Relaxed structures: Cd5HgS2Se4

Biaxial strain was applied to Cd5HgS2Se4 in the (0001) plane. Positive strain is tensile. Indices refer to the conventional cell of the ordered crystal (P3m1). The atoms and the rest of the lattice relaxed, so that the only stress is the imposed one.

Cd5HgS2Se4 (P3m1), +0.8% biaxial strain in the (0001) plane, relaxed in PBE (Quantum ESPRESSO):
{"group": "P3m1", "cell": {"a": 4.367, "c": 21.075}, "sites": [["Cd", "1a", 0, 0, 0.0033], ["Cd", "1a", 0, 0, 0.331], ["Cd", "1c", "2/3", "1/3", 0.1603], ["Cd", "1c", "2/3", "1/3", 0.5019], ["Cd", "1c", "2/3", "1/3", 0.8327], ["Hg", "1a", 0, 0, 0.6735], ["S", "1c", "2/3", "1/3", 0.038], ["S", "1c", "2/3", "1/3", 0.7102], ["Se", "1a", 0, 0, 0.2034], ["Se", "1a", 0, 0, 0.5445], ["Se", "1a", 0, 0, 0.8754], ["Se", "1c", "2/3", "1/3", 0.374]]}

Cd5HgS2Se4 (P3m1), +1.6% biaxial strain in the (0001) plane, relaxed in PBE (Quantum ESPRESSO):
{"group": "P3m1", "cell": {"a": 4.402, "c": 20.936}, "sites": [["Cd", "1a", 0, 0, 0.0037], ["Cd", "1a", 0, 0, 0.3315], ["Cd", "1c", "2/3", "1/3", 0.1607], ["Cd", "1c", "2/3", "1/3", 0.5023], ["Cd", "1c", "2/3", "1/3", 0.8333], ["Hg", "1a", 0, 0, 0.6741], ["S", "1c", "2/3", "1/3", 0.0376], ["S", "1c", "2/3", "1/3", 0.7098], ["Se", "1a", 0, 0, 0.2028], ["Se", "1a", 0, 0, 0.544], ["Se", "1a", 0, 0, 0.875], ["Se", "1c", "2/3", "1/3", 0.3735]]}

Cd5HgS2Se4 (P3m1), +2.4% biaxial strain in the (0001) plane, relaxed in PBE (Quantum ESPRESSO):
{"group": "P3m1", "cell": {"a": 4.437, "c": 20.798}, "sites": [["Cd", "1a", 0, 0, 0.0041], ["Cd", "1a", 0, 0, 0.332], ["Cd", "1c", "2/3", "1/3", 0.1613], ["Cd", "1c", "2/3", "1/3", 0.5028], ["Cd", "1c", "2/3", "1/3", 0.8338], ["Hg", "1a", 0, 0, 0.6745], ["S", "1c", "2/3", "1/3", 0.0372], ["S", "1c", "2/3", "1/3", 0.7094], ["Se", "1a", 0, 0, 0.2024], ["Se", "1a", 0, 0, 0.5434], ["Se", "1a", 0, 0, 0.8745], ["Se", "1c", "2/3", "1/3", 0.373]]}

Cd5HgS2Se4 (P3m1), +2.4% biaxial strain in the (0001) plane, other dimensions held, relaxed in PBE (Quantum ESPRESSO):
{"group": "P3m1", "cell": {"a": 4.437, "c": 21.217}, "sites": [["Cd", "1a", 0, 0, 0.0033], ["Cd", "1a", 0, 0, 0.3313], ["Cd", "1c", "2/3", "1/3", 0.1607], ["Cd", "1c", "2/3", "1/3", 0.5021], ["Cd", "1c", "2/3", "1/3", 0.8331], ["Hg", "1a", 0, 0, 0.6735], ["S", "1c", "2/3", "1/3", 0.0381], ["S", "1c", "2/3", "1/3", 0.7102], ["Se", "1a", 0, 0, 0.2031], ["Se", "1a", 0, 0, 0.544], ["Se", "1a", 0, 0, 0.8751], ["Se", "1c", "2/3", "1/3", 0.3737]]}
